Relaxed structures: Pb6S5Se

In Pb6S5Se, every Pb atom was replaced by Cd or Sn. Each began in the structure of Pb6S5Se, and the atoms and the lattice relaxed within its symmetry.

Cd6S5Se (P-3m1), relaxed in PBEsol (VASP):
{"group": "P-3m1", "cell": {"a": 3.846, "c": 18.893}, "sites": [["Cd", "2c", 0, 0, 0.246], ["Cd", "2d", "1/3", "2/3", 0.082], ["Cd", "2d", "1/3", "2/3", 0.5896], ["S", "1a", 0, 0, 0], ["S", "2d", "1/3", "2/3", 0.3288], ["S", "2d", "1/3", "2/3", 0.8356], ["Se", "1b", 0, 0, 0.5]]}

Sn6S5Se (P-3m1), unstable to distortion according to a learned potential, relaxed in LDA (CP2K):
{"group": "P-3m1", "cell": {"a": 4.05, "c": 19.832}, "sites": [["S", "1a", 0, 0, 0], ["S", "2d", "1/3", "2/3", 0.3288], ["S", "2d", "1/3", "2/3", 0.8355], ["Se", "1b", 0, 0, 0.5], ["Sn", "2c", 0, 0, 0.2468], ["Sn", "2d", "1/3", "2/3", 0.0823], ["Sn", "2d", "1/3", "2/3", 0.5889]]}

Sn6S5Se (P-3m1), held on the lattice of Pb6S5Se, relaxed in PBEsol (VASP):
{"group": "P-3m1", "cell": {"a": 4.195, "c": 20.564}, "sites": [["S", "1a", 0, 0, 0], ["S", "2d", "1/3", "2/3", 0.329], ["S", "2d", "1/3", "2/3", 0.8354], ["Se", "1b", 0, 0, 0.5], ["Sn", "2c", 0, 0, 0.2468], ["Sn", "2d", "1/3", "2/3", 0.0823], ["Sn", "2d", "1/3", "2/3", 0.5888]]}
